TaNbO4 (P-3m1)

This crystal was built from TaNbS4 (P-3m1; itself made from TaS2 by substitution) by replacing S by O.

The geometry is from PBE+D3(BJ) (VASP, 520 eV cutoff) under symmetry constraints.

Computing times, on virtual CPUs of a shared server
Method | k-points | One run
PBE+D3(BJ) (VASP) | 14×14×2 | 4.9 min on 2 CPUs
One run is the wall time to compute the 12-atom cell from scratch, at fixed geometry with those k-points, plus any analysis of its bands, orbitals and charges, which differs between methods.

A machine-learned potential finds that this structure, once disturbed, distorts and gains at least 48 meV per atom. The density of states is a broadened average over interpolated bands, and can be 20% or more from the value at the Fermi level itself.

The crystal is trigonal, P-3m1 (No. 164), with a = 3.039 Å, c = 18.843 Å. Its sites are O 2d (1/3, 2/3, 0.1851), 2d (2/3, 1/3, 0.3171), 2d (2/3, 1/3, 0.0665), 2d (1/3, 2/3, 0.4342); Nb 2c (0, 0, 0.3758); Ta 2c (0, 0, 0.1259).

Formation energy (eV/atom): PBE+D3(BJ) gives −2.285
Volume per atom (Å³): PBE+D3(BJ) gives 12.56
Density of states within 0.4 eV of E_F (states/eV per atom): PBE+D3(BJ) gives 0.66

It has no band gap in PBE+D3(BJ), and the states at the Fermi level are mainly Nb d and Ta d.